Relaxed structures: VCoGe

Films of VCoGe with (100) faces were cut to different thicknesses. Each has the bulk's composition, and bare surfaces. The in-plane lattice was held at the bulk's, and all atoms relaxed.

The (100) surface of VCoGe (Pnma), 6.0 Å film, relaxed in r2SCAN:
12
Lattice="3.6335 0 0 0 6.8985 0 0 0 18.6388" pbc="T T F"
V 0.908 5.484 6.996
Ge 0.908 0.907 7.551
Ge 2.725 3.972 7.579
Co 2.725 6.446 8.407
Co 0.908 2.981 8.525
V 2.725 1.698 9.304
V 0.908 5.201 9.335
Co 2.725 3.918 10.113
Co 0.908 0.452 10.232
Ge 0.908 2.926 11.059
Ge 2.725 5.992 11.087
V 2.725 1.415 11.642

The (100) surface of VCoGe (Pnma), 6.0 Å film, relaxed in PBEsol:
12
Lattice="3.6394 0 0 0 6.8758 0 0 0 18.6388" pbc="T T F"
V 0.91 5.479 7.016
Ge 0.91 0.933 7.561
Ge 2.73 3.945 7.581
Co 2.73 6.431 8.327
Co 0.91 2.994 8.535
V 2.73 1.664 9.3
V 0.91 5.212 9.339
Co 2.73 3.882 10.104
Co 0.91 0.444 10.312
Ge 0.91 2.931 11.057
Ge 2.73 5.943 11.078
V 2.73 1.397 11.622

The (100) surface of VCoGe (Pnma), 6.0 Å film, relaxed in r2SCAN+rVV10:
12
Lattice="3.6236 0 0 0 6.884 0 0 0 18.6388" pbc="T T F"
V 0.906 5.473 6.992
Ge 0.906 0.908 7.551
Ge 2.718 3.96 7.578
Co 2.718 6.432 8.405
Co 0.906 2.975 8.53
V 2.718 1.691 9.307
V 0.906 5.193 9.331
Co 2.718 3.909 10.108
Co 0.906 0.452 10.234
Ge 0.906 2.924 11.061
Ge 2.718 5.976 11.088
V 2.718 1.411 11.647

The (100) surface of VCoGe (Pnma), 8.9 Å film, relaxed in r2SCAN:
18
Lattice="3.6335 0 0 0 6.8985 0 0 0 21.6204" pbc="T T F"
V 0.908 5.484 7.129
Ge 0.908 0.929 7.405
Ge 2.725 3.989 7.525
Co 0.908 2.96 8.376
Co 2.725 6.484 8.401
V 2.725 1.854 9.198
V 0.908 5.048 9.442
Co 0.908 0.577 9.98
Ge 0.908 2.833 10.818
Ge 2.725 6.282 10.803
Co 2.725 4.026 11.64
V 2.725 1.599 12.178
V 0.908 5.303 12.422
Co 0.908 3.034 13.219
Co 2.725 6.409 13.245
Ge 0.908 0.54 14.095
Ge 2.725 4.379 14.216
V 2.725 2.034 14.492

The (100) surface of VCoGe (Pnma), 8.9 Å film, relaxed in PBEsol:
18
Lattice="3.6394 0 0 0 6.8758 0 0 0 21.6204" pbc="T T F"
V 0.91 5.464 7.184
Ge 0.91 0.934 7.425
Ge 2.73 3.968 7.544
Co 0.91 2.953 8.391
Co 2.73 6.466 8.406
V 2.73 1.856 9.22
V 0.91 5.027 9.481
Co 0.91 0.572 9.996
Ge 0.91 2.818 10.822
Ge 2.73 6.256 10.799
Co 2.73 4.01 11.624
V 2.73 1.589 12.139
V 0.91 5.294 12.4
Co 0.91 3.028 13.214
Co 2.73 6.391 13.229
Ge 0.91 0.53 14.077
Ge 2.73 4.372 14.195
V 2.73 2.026 14.437

The (100) surface of VCoGe (Pnma), 8.9 Å film, relaxed in r2SCAN+rVV10:
18
Lattice="3.6236 0 0 0 6.884 0 0 0 21.6204" pbc="T T F"
V 0.906 5.474 7.131
Ge 0.906 0.931 7.408
Ge 2.718 3.979 7.531
Co 0.906 2.954 8.384
Co 2.718 6.47 8.405
V 2.718 1.85 9.206
V 0.906 5.034 9.447
Co 0.906 0.576 9.984
Ge 0.906 2.825 10.82
Ge 2.718 6.267 10.8
Co 2.718 4.018 11.636
V 2.718 1.592 12.173
V 0.906 5.292 12.415
Co 0.906 3.028 13.216
Co 2.718 6.396 13.236
Ge 0.906 0.537 14.089
Ge 2.718 4.373 14.213
V 2.718 2.032 14.49

The (100) surface of VCoGe (Pnma), 11.9 Å film, relaxed in r2SCAN:
24
Lattice="3.6335 0 0 0 6.8985 0 0 0 24.602" pbc="T T F"
V 0.908 5.342 7.115
Ge 0.908 0.779 7.447
Ge 2.725 3.834 7.443
Co 0.908 2.849 8.316
Co 2.725 6.346 8.413
V 2.725 1.735 9.182
V 0.908 4.896 9.405
Co 0.908 0.402 10.045
Ge 0.908 2.689 10.77
Ge 2.725 6.085 10.806
Co 2.725 3.89 11.524
V 2.725 1.362 12.096
V 0.908 5.536 12.506
Co 0.908 3.008 13.078
Ge 0.908 0.814 13.796
Ge 2.725 4.21 13.832
Co 2.725 6.497 14.557
V 2.725 2.002 15.197
V 0.908 5.164 15.42
Co 0.908 0.552 16.189
Co 2.725 4.05 16.286
Ge 0.908 3.064 17.159
Ge 2.725 6.12 17.155
V 2.725 1.557 17.487

The (100) surface of VCoGe (Pnma), 11.9 Å film, relaxed in PBEsol:
24
Lattice="3.6394 0 0 0 6.8758 0 0 0 24.602" pbc="T T F"
V 0.91 5.319 7.211
Ge 0.91 0.781 7.475
Ge 2.73 3.805 7.479
Co 0.91 2.834 8.35
Co 2.73 6.32 8.431
V 2.73 1.726 9.216
V 0.91 4.851 9.483
Co 0.91 0.386 10.066
Ge 0.91 2.644 10.8
Ge 2.73 6.06 10.82
Co 2.73 3.855 11.507
V 2.73 1.344 12.108
V 0.91 5.532 12.494
Co 0.91 3.021 13.095
Ge 0.91 0.816 13.782
Ge 2.73 4.232 13.802
Co 2.73 6.489 14.535
V 2.73 2.025 15.119
V 0.91 5.15 15.386
Co 0.91 0.556 16.171
Co 2.73 4.041 16.251
Ge 0.91 3.071 17.123
Ge 2.73 6.095 17.127
V 2.73 1.557 17.391

The (100) surface of VCoGe (Pnma), 11.9 Å film, relaxed in r2SCAN+rVV10:
24
Lattice="3.6236 0 0 0 6.884 0 0 0 24.602" pbc="T T F"
V 0.906 5.33 7.125
Ge 0.906 0.777 7.456
Ge 2.718 3.82 7.453
Co 0.906 2.839 8.33
Co 2.718 6.33 8.421
V 2.718 1.728 9.194
V 0.906 4.878 9.417
Co 0.906 0.399 10.053
Ge 0.906 2.677 10.78
Ge 2.718 6.068 10.808
Co 2.718 3.879 11.522
V 2.718 1.351 12.098
V 0.906 5.533 12.504
Co 0.906 3.005 13.08
Ge 0.906 0.816 13.794
Ge 2.718 4.207 13.822
Co 2.718 6.485 14.549
V 2.718 2.006 15.185
V 0.906 5.156 15.408
Co 0.906 0.554 16.181
Co 2.718 4.045 16.272
Ge 0.906 3.064 17.149
Ge 2.718 6.107 17.146
V 2.718 1.554 17.477

The (100) surface of VCoGe (Pnma), 14.9 Å film, relaxed in r2SCAN:
30
Lattice="3.6335 0 0 0 6.8985 0 0 0 27.5835" pbc="T T F"
V 0.908 5.42 7.091
Ge 0.908 0.859 7.421
Ge 2.725 3.913 7.445
Co 0.908 2.917 8.327
Co 2.725 6.422 8.388
V 2.725 1.811 9.181
V 0.908 4.968 9.387
Co 0.908 0.493 10.019
Ge 0.908 2.773 10.794
Ge 2.725 6.168 10.766
Co 2.725 3.983 11.52
V 2.725 1.428 12.084
V 0.908 5.655 12.455
Co 0.908 3.13 13.116
Ge 0.908 0.914 13.769
Ge 2.725 4.363 13.815
Co 2.725 6.579 14.467
V 2.725 2.205 15.128
V 0.908 4.877 15.5
Co 0.908 0.533 16.064
Ge 0.908 2.718 16.817
Ge 2.725 6.222 16.79
Co 2.725 3.943 17.564
V 2.725 1.519 18.197
V 0.908 5.26 18.402
Co 0.908 2.973 19.195
Co 2.725 6.367 19.257
Ge 0.908 0.463 20.139
Ge 2.725 4.308 20.163
V 2.725 1.97 20.493

The (100) surface of VCoGe (Pnma), 14.9 Å film, relaxed in PBEsol:
30
Lattice="3.6394 0 0 0 6.8758 0 0 0 27.5835" pbc="T T F"
V 0.91 5.404 7.199
Ge 0.91 0.867 7.465
Ge 2.73 3.893 7.498
Co 0.91 2.91 8.372
Co 2.73 6.404 8.426
V 2.73 1.811 9.228
V 0.91 4.941 9.476
Co 0.91 0.486 10.056
Ge 0.91 2.742 10.827
Ge 2.73 6.153 10.805
Co 2.73 3.957 11.519
V 2.73 1.429 12.109
V 0.91 5.641 12.469
Co 0.91 3.131 13.132
Ge 0.91 0.917 13.773
Ge 2.73 4.355 13.811
Co 2.73 6.569 14.452
V 2.73 2.203 15.114
V 0.91 4.867 15.474
Co 0.91 0.519 16.064
Ge 0.91 2.716 16.779
Ge 2.73 6.18 16.757
Co 2.73 3.924 17.527
V 2.73 1.503 18.108
V 0.91 5.249 18.355
Co 0.91 2.966 19.158
Co 2.73 6.348 19.211
Ge 0.91 0.455 20.085
Ge 2.73 4.305 20.119
V 2.73 1.967 20.385

The (100) surface of VCoGe (Pnma), 14.9 Å film, relaxed in r2SCAN+rVV10:
30
Lattice="3.6236 0 0 0 6.884 0 0 0 27.5835" pbc="T T F"
V 0.906 5.411 7.106
Ge 0.906 0.86 7.435
Ge 2.718 3.902 7.461
Co 0.906 2.91 8.346
Co 2.718 6.408 8.402
V 2.718 1.807 9.199
V 0.906 4.954 9.404
Co 0.906 0.492 10.033
Ge 0.906 2.763 10.807
Ge 2.718 6.153 10.775
Co 2.718 3.973 11.523
V 2.718 1.421 12.09
V 0.906 5.65 12.46
Co 0.906 3.126 13.122
Ge 0.906 0.916 13.772
Ge 2.718 4.358 13.812
Co 2.718 6.568 14.462
V 2.718 2.208 15.124
V 0.906 4.863 15.493
Co 0.906 0.531 16.061
Ge 0.906 2.711 16.808
Ge 2.718 6.205 16.777
Co 2.718 3.934 17.55
V 2.718 1.512 18.179
V 0.906 5.249 18.385
Co 0.906 2.966 19.181
Co 2.718 6.352 19.238
Ge 0.906 0.46 20.122
Ge 2.718 4.302 20.149
V 2.718 1.969 20.477
